YGaO3 (P63/mmc)

YGaO3 was modelled from LuAlO3 (P63/mmc) by replacing Al by Ga, then replacing Lu by Y.

Method
The geometry is from PBE (VASP, 520 eV cutoff) under symmetry constraints. Single-point runs followed with the hybrid PBE0@PBE (GPAW). Values from the machine-learned potential SevenNet-l3i5 and rSCAN (GPAW) follow a separate relaxation.

Computing times, on virtual CPUs of a shared server
Method | k-points | One run
PBE (VASP) | 9×9×2 | not given
rSCAN (GPAW) | 9×9×2 | 6.6 min on 4 CPUs
PBE0@PBE (GPAW) | 5×5×1 | 98 s on 2 CPUs
SevenNet-l3i5 | n/a | under 1 s on 1 CPU
One run is the wall time to compute the 10-atom cell from scratch, at fixed geometry with those k-points, plus any analysis of its bands, orbitals and charges, which differs between methods.

A machine-learned potential finds that this structure, once disturbed, distorts and gains at least 12 meV per atom. The PBE0@PBE k-mesh misses a band edge, which was reached by a step of 0.13 eV along the PBE bands.

Properties
Property | Method and value
Band gap (eV) | PBE gives 2.49, PBE0@PBE gives 4.84, rSCAN gives 3.07
Formation energy (eV/atom) | PBE gives −2.728, SevenNet-l3i5 gives −2.698, rSCAN gives −2.993
Volume per atom (Å³) | PBE gives 12.72, SevenNet-l3i5 gives 12.81, rSCAN gives 12.40
Mean static permittivity | PBE gives 27.0
Bulk modulus (GPa) | PBE gives 160, SevenNet-l3i5 gives 163
Harmonic-mean electron mass (m_e) | PBE gives 0.348, rSCAN gives 0.364

In PBE the gap is indirect; the valence edge is mainly O p; the conduction edge is mainly Ga s and O s.

Stability
At 0 K, PBE finds no imaginary vibration at the zone centre, though SevenNet-l3i5 finds it unstable, with imaginary vibration in a supercell of 40 atoms (down to 108i cm⁻¹).

Structure
The crystal is hexagonal, P63/mmc (No. 194), with a = 3.553 Å, c = 11.639 Å. Its sites are O 4f (1/3, 2/3, 0.0861), 2b (0, 0, 1/4); Ga 2c (1/3, 2/3, 1/4); Y 2a (0, 0, 0). Y has 6 O at 2.28 Å; Ga has 5 O at 1.91 to 2.05 Å.